Relaxed structures: MgGeO2

In MgGeO2, every Ge atom was replaced by Cu, Zn, Cd or Pb. Each began in the structure of MgGeO2, and the atoms and the lattice relaxed within its symmetry.

MgCuO2 (P4mm), unstable to distortion according to a learned potential, relaxed in rev-vdW-DF2 (VASP):
{"group": "P4mm", "cell": {"a": 3.764, "c": 2.867}, "sites": [["Cu", "1a", 0, 0, 0.3667], ["Mg", "1b", 0.5, 0.5, 0.8525], ["O", "2c", 0, 0.5, 0.3904]]}

MgZnO2 (P4mm), unstable to distortion according to a learned potential, relaxed in rev-vdW-DF2 (VASP):
{"group": "P4mm", "cell": {"a": 3.999, "c": 3.854}, "sites": [["Mg", "1b", 0.5, 0.5, 0.4986], ["O", "2c", 0, 0.5, 0.4999], ["Zn", "1a", 0, 0, 0.5016]]}

MgCdO2 (P4/mmm), unstable to distortion according to a learned potential, relaxed in rev-vdW-DF2 (VASP):
{"group": "P4/mmm", "cell": {"a": 3.958, "c": 3.146}, "sites": [["Cd", "1a", 0, 0, 0], ["Mg", "1d", 0.5, 0.5, 0.5], ["O", "2e", 0, 0.5, 0.5]]}

MgCdO2 (P4mm), held on the lattice of MgGeO2, relaxed in rev-vdW-DF2 (VASP):
{"group": "P4mm", "cell": {"a": 3.774, "c": 4.363}, "sites": [["Cd", "1a", 0, 0, 0.2801], ["Mg", "1b", 0.5, 0.5, 0.6349], ["O", "2c", 0, 0.5, 0.5425]]}
